Monoclinic Mg4ZnS3Se2 from first principles

This crystal was derived from Cd4ZnS3Se2 (Cm; itself made from CdS by substitution) by replacing Cd by Mg.

Method
Structure relaxed by HSE06 in our DFT code. Also run on that structure: the hybrid sX-LDA (VASP). Relaxed separately: r2SCAN (our DFT code) and the machine-learned potential PET-OMAD-S.

Computing times, on virtual CPUs of a shared AMD EPYC server
Method | k-points | One run
HSE06 (our DFT code) | 6×6×6 | 1.7 min on 8 CPUs
r2SCAN (our DFT code) | 6×6×6 | 3.2 min on 1 CPU
sX-LDA (VASP) | 3×3×3 | not given
PET-OMAD-S | n/a | under 1 s on 1 CPU
One run is the wall time to compute the 10-atom cell from scratch, at fixed geometry with those k-points, plus any analysis of its bands, orbitals and charges, which differs between methods.

The formation energy's elemental references include the S8 molecule. sX-LDA is the LDA with full exact exchange under Thomas-Fermi (exponential) screening. This is VASP's form of it, with one range for all crystals, so its errors needn't be those of other published forms. sX-LDA typically makes a semiconductor's gap 0.5 eV too narrow.

Structure
data_Mg4ZnS3Se2
_symmetry_space_group_name_H-M 'Cm'
_symmetry_Int_Tables_number 8
_cell_length_a 13.477
_cell_length_b 4.042
_cell_length_c 9.932
_cell_angle_alpha 90
_cell_angle_beta 119.78
_cell_angle_gamma 90
loop_
_atom_site_label
_atom_site_fract_x
_atom_site_fract_y
_atom_site_fract_z
S1 0.7976 0 0.4382
S2 0.6014 0 0.6564
S3 0.2054 0 0.0602
Zn1 0.7942 0 0.1979
Se1 0.3983 0 0.8401
Se2 0.9947 0 0.2528
Mg1 0.0062 0 0.0031
Mg2 0.6064 0 0.4129
Mg3 0.3989 0 0.5821
Mg4 0.1968 0 0.8063

Zn has 3 S at 2.36 to 2.40 and 1 Se at 2.48 Å.

Properties
Property | Method and value
Band gap (eV) | HSE06 gives 3.59, r2SCAN gives 3.20, sX-LDA gives 3.10
Formation energy (eV/atom) | HSE06 gives −1.377, r2SCAN gives −1.438, PET-OMAD-S gives −1.207
Volume per atom (Å³) | HSE06 gives 23.48, r2SCAN gives 23.36, PET-OMAD-S gives 23.15
Bulk modulus (GPa) | PET-OMAD-S gives 54
Harmonic-mean electron mass (m_e) | r2SCAN gives 0.243

In HSE06 the gap is direct. Local-orbital LDA in the program CP2K disagrees on the band gap, giving 2.18 eV.

Stability
At 0 K, PET-OMAD-S finds no imaginary vibration in a supercell of 20 atoms.